Relaxed structures: Mo3WO12

Hydrostatic pressure was applied to Mo3WO12. The atoms and the lattice relaxed at each pressure.

Mo3WO12 (Cm), at 2 GPa, relaxed in r2SCAN:
{"group": "Cm", "cell": {"a": 10.669, "b": 10.657, "c": 3.907, "beta": 90.06}, "sites": [["Mo", "2a", 0.2759, 0.5, 0.0725], ["Mo", "4b", 0.0014, 0.2746, 0.9296], ["O", "2a", 0.2426, 0, 0.5105], ["O", "2a", 0.2569, 0.5, 0.5116], ["O", "4b", 0.1203, 0.1281, 0.0058], ["O", "4b", 0.1269, 0.3794, 0.9925], ["O", "4b", 0.3722, 0.1214, 0.9938], ["O", "4b", 0.3781, 0.3722, 0.0094], ["O", "4b", 0.4997, 0.2424, 0.4909], ["W", "2a", 0.2274, 0, 0.061]]}

Mo3WO12 (Cm), at 2 GPa, relaxed in PBEsol:
{"group": "Cm", "cell": {"a": 10.663, "b": 10.652, "c": 3.88, "beta": 90.05}, "sites": [["Mo", "2a", 0.2749, 0.5, 0.0684], ["Mo", "4b", 0.0015, 0.2735, 0.9335], ["O", "2a", 0.2431, 0, 0.5128], ["O", "2a", 0.2564, 0.5, 0.5134], ["O", "4b", 0.1201, 0.1284, 0.0053], ["O", "4b", 0.1271, 0.3795, 0.9934], ["O", "4b", 0.3721, 0.1215, 0.9951], ["O", "4b", 0.3782, 0.372, 0.0081], ["O", "4b", 0.4996, 0.2429, 0.4889], ["W", "2a", 0.2285, 0, 0.0565]]}

Mo3WO12 (Cm), at 4 GPa, relaxed in r2SCAN:
{"group": "Cm", "cell": {"a": 10.627, "b": 10.615, "c": 3.885, "beta": 90.06}, "sites": [["Mo", "2a", 0.276, 0.5, 0.073], ["Mo", "4b", 0.0015, 0.2746, 0.9292], ["O", "2a", 0.2424, 0, 0.5133], ["O", "2a", 0.257, 0.5, 0.5145], ["O", "4b", 0.1199, 0.1285, 0.0058], ["O", "4b", 0.1273, 0.3798, 0.9926], ["O", "4b", 0.3718, 0.1212, 0.9941], ["O", "4b", 0.3784, 0.3718, 0.0092], ["O", "4b", 0.4996, 0.2422, 0.4881], ["W", "2a", 0.2274, 0, 0.0612]]}

Mo3WO12 (Cm), at 4 GPa, relaxed in PBEsol:
{"group": "Cm", "cell": {"a": 10.622, "b": 10.611, "c": 3.86, "beta": 90.05}, "sites": [["Mo", "2a", 0.2751, 0.5, 0.069], ["Mo", "4b", 0.0016, 0.2736, 0.9329], ["O", "2a", 0.243, 0, 0.5153], ["O", "2a", 0.2565, 0.5, 0.5161], ["O", "4b", 0.1197, 0.1288, 0.0054], ["O", "4b", 0.1275, 0.3799, 0.9934], ["O", "4b", 0.3716, 0.1213, 0.9954], ["O", "4b", 0.3785, 0.3716, 0.008], ["O", "4b", 0.4996, 0.2427, 0.4863], ["W", "2a", 0.2284, 0, 0.0568]]}

Mo3WO12 (Cm), at 6 GPa, relaxed in r2SCAN:
{"group": "Cm", "cell": {"a": 10.588, "b": 10.576, "c": 3.866, "beta": 90.06}, "sites": [["Mo", "2a", 0.2762, 0.5, 0.0736], ["Mo", "4b", 0.0015, 0.2747, 0.9286], ["O", "2a", 0.2423, 0, 0.5156], ["O", "2a", 0.2571, 0.5, 0.517], ["O", "4b", 0.1195, 0.1289, 0.0059], ["O", "4b", 0.1277, 0.3802, 0.9927], ["O", "4b", 0.3714, 0.1209, 0.9944], ["O", "4b", 0.3787, 0.3713, 0.0091], ["O", "4b", 0.4996, 0.2421, 0.4855], ["W", "2a", 0.2273, 0, 0.0614]]}

Mo3WO12 (Cm), at 6 GPa, relaxed in PBEsol:
{"group": "Cm", "cell": {"a": 10.581, "b": 10.571, "c": 3.844, "beta": 90.04}, "sites": [["Mo", "2a", 0.2753, 0.5, 0.0698], ["Mo", "4b", 0.0017, 0.2737, 0.9321], ["O", "2a", 0.2427, 0, 0.5175], ["O", "2a", 0.2568, 0.5, 0.5185], ["O", "4b", 0.1193, 0.1291, 0.0055], ["O", "4b", 0.1279, 0.3803, 0.9934], ["O", "4b", 0.3712, 0.1211, 0.9957], ["O", "4b", 0.3788, 0.3711, 0.008], ["O", "4b", 0.4996, 0.2424, 0.4838], ["W", "2a", 0.2283, 0, 0.0573]]}
